Relaxed structures: Ti2Ag5

A uniaxial stress strained Ti2Ag5 along [100]. Positive strain is tensile. Indices refer to the conventional cell of the ordered crystal (I4/mmm). On the cubic axes of the simpler crystal in which Ti and Ag aren't told apart, [100] is of the type <110>. The atoms and the rest of the lattice relaxed, so that the only stress is the imposed one.

Ti2Ag5 (I4/mmm), relaxed in r2SCAN (VASP):
{"group": "I4/mmm", "cell": {"a": 2.899, "c": 28.672}, "sites": [["Ag", "2a", 0, 0, 0], ["Ag", "4e", 0, 0, 0.1439], ["Ag", "4e", 0, 0, 0.4284], ["Ti", "4e", 0, 0, 0.283]]}

Ti2Ag5 (I4/mmm), -1.5% uniaxial strain along [100], relaxed in r2SCAN (VASP):
{"group": "Immm", "cell": {"a": 2.855, "b": 2.885, "c": 29.128}, "sites": [["Ag", "2a", 0, 0, 0], ["Ag", "4i", 0, 0, 0.1439], ["Ag", "4i", 0, 0, 0.4285], ["Ti", "4i", 0, 0, 0.2827]]}

Ti2Ag5 (I4/mmm), -1.5% uniaxial strain along [100], relaxed in PBEsol (VASP):
{"group": "Immm", "cell": {"a": 2.82, "b": 2.852, "c": 28.739}, "sites": [["Ag", "2a", 0, 0, 0], ["Ag", "4i", 0, 0, 0.1436], ["Ag", "4i", 0, 0, 0.4286], ["Ti", "4i", 0, 0, 0.283]]}

Ti2Ag5 (I4/mmm), -0.75% uniaxial strain along [100], relaxed in r2SCAN (VASP):
{"group": "Immm", "cell": {"a": 2.877, "b": 2.891, "c": 28.915}, "sites": [["Ag", "2b", 0, 0.5, 0.5], ["Ag", "4j", 0, 0.5, 0.0716], ["Ag", "4j", 0, 0.5, 0.3561], ["Ti", "4j", 0, 0.5, 0.2172]]}

Ti2Ag5 (I4/mmm), -0.75% uniaxial strain along [100], relaxed in PBEsol (VASP):
{"group": "Immm", "cell": {"a": 2.841, "b": 2.857, "c": 28.54}, "sites": [["Ag", "2a", 0, 0, 0], ["Ag", "4i", 0, 0, 0.1437], ["Ag", "4i", 0, 0, 0.4285], ["Ti", "4i", 0, 0, 0.283]]}

Ti2Ag5 (I4/mmm), +0.75% uniaxial strain along [100], relaxed in r2SCAN (VASP):
{"group": "Immm", "cell": {"a": 2.904, "b": 2.92, "c": 28.45}, "sites": [["Ag", "2b", 0, 0.5, 0.5], ["Ag", "4j", 0, 0.5, 0.0717], ["Ag", "4j", 0, 0.5, 0.356], ["Ti", "4j", 0, 0.5, 0.2169]]}

Ti2Ag5 (I4/mmm), +0.75% uniaxial strain along [100], relaxed in PBEsol (VASP):
{"group": "Immm", "cell": {"a": 2.867, "b": 2.884, "c": 28.132}, "sites": [["Ag", "2b", 0, 0.5, 0.5], ["Ag", "4j", 0, 0.5, 0.0715], ["Ag", "4j", 0, 0.5, 0.3563], ["Ti", "4j", 0, 0.5, 0.2168]]}

Ti2Ag5 (I4/mmm), +1.5% uniaxial strain along [100], relaxed in r2SCAN (VASP):
{"group": "Immm", "cell": {"a": 2.907, "b": 2.942, "c": 28.264}, "sites": [["Ag", "2a", 0, 0, 0], ["Ag", "4i", 0, 0, 0.1439], ["Ag", "4i", 0, 0, 0.4283], ["Ti", "4i", 0, 0, 0.2832]]}

Ti2Ag5 (I4/mmm), +1.5% uniaxial strain along [100], relaxed in PBEsol (VASP):
{"group": "Immm", "cell": {"a": 2.871, "b": 2.906, "c": 27.94}, "sites": [["Ag", "2a", 0, 0, 0], ["Ag", "4i", 0, 0, 0.1437], ["Ag", "4i", 0, 0, 0.4284], ["Ti", "4i", 0, 0, 0.2833]]}

Ti2Ag5 (I4/mmm), +1.5% uniaxial strain along [100], other dimensions held, relaxed in r2SCAN (VASP):
{"group": "Immm", "cell": {"a": 2.899, "b": 2.942, "c": 28.674}, "sites": [["Ag", "2a", 0, 0, 0], ["Ag", "4i", 0, 0, 0.144], ["Ag", "4i", 0, 0, 0.4283], ["Ti", "4i", 0, 0, 0.283]]}

Ti2Ag5 (I4/mmm), +1.5% uniaxial strain along [100], other dimensions held, relaxed in PBEsol (VASP):
{"group": "Immm", "cell": {"a": 2.863, "b": 2.906, "c": 28.333}, "sites": [["Ag", "2a", 0, 0, 0], ["Ag", "4i", 0, 0, 0.1437], ["Ag", "4i", 0, 0, 0.4285], ["Ti", "4i", 0, 0, 0.2831]]}
